Relaxed structures: Zn3SSe2

The amount of I in Zn3SSe2 was varied, by putting it in place of one Se atom (site 1 of 2) in cells of 36 and 12 atoms. In each cell the atoms and the lattice relaxed.

I substituting for Se (site 1 of 2) in Zn3SSe2 (P63mc), 8.33% I, relaxed in PBE (VASP):
{"group": "P31m", "cell": {"a": 6.965, "c": 19.874}, "sites": [["I", "1a", 0, 0, 0.122], ["S", "1a", 0, 0, 0.4599], ["S", "2b", "1/3", "2/3", 0.4618], ["S", "3c", 0, 0.3363, 0.9554], ["Se", "1a", 0, 0, 0.7927], ["Se", "2b", "1/3", "2/3", 0.1206], ["Se", "2b", "1/3", "2/3", 0.7913], ["Se", "3c", 0, 0.3327, 0.6229], ["Se", "3c", 0, 0.3359, 0.2978], ["Zn", "1a", 0, 0, 0.3415], ["Zn", "1a", 0, 0, 0.6665], ["Zn", "1a", 0, 0, 0.9727], ["Zn", "2b", "1/3", "2/3", 0.344], ["Zn", "2b", "1/3", "2/3", 0.6655], ["Zn", "2b", "1/3", "2/3", 0.9894], ["Zn", "3c", 0, 0.3325, 0.4971], ["Zn", "3c", 0, 0.3356, 0.8347], ["Zn", "3c", 0, 0.3739, 0.1753]]}

I substituting for Se (site 1 of 2) in Zn3SSe2 (P63mc), 25% I, spin-polarized, relaxed in PBE (VASP):
12
Lattice="4.0066 0 0 -2.0033 -3.4698 0 0 0 -20.888" pbc="T T T"
I 2.003 -1.157 -18.737
Zn 0 -2.313 -16.895
Se 0 -2.313 -14.315
Zn 2.003 -1.157 -13.422
S 2.003 -1.157 -11.053
Zn 0 -2.313 -10.362
Se 0 -2.313 -7.855
Zn 2.003 -1.157 -7.005
Se 2.003 -1.157 -4.501
Zn 0 -2.313 -3.643
S 0 -2.313 -1.255
Zn 2.003 -1.157 -0.619
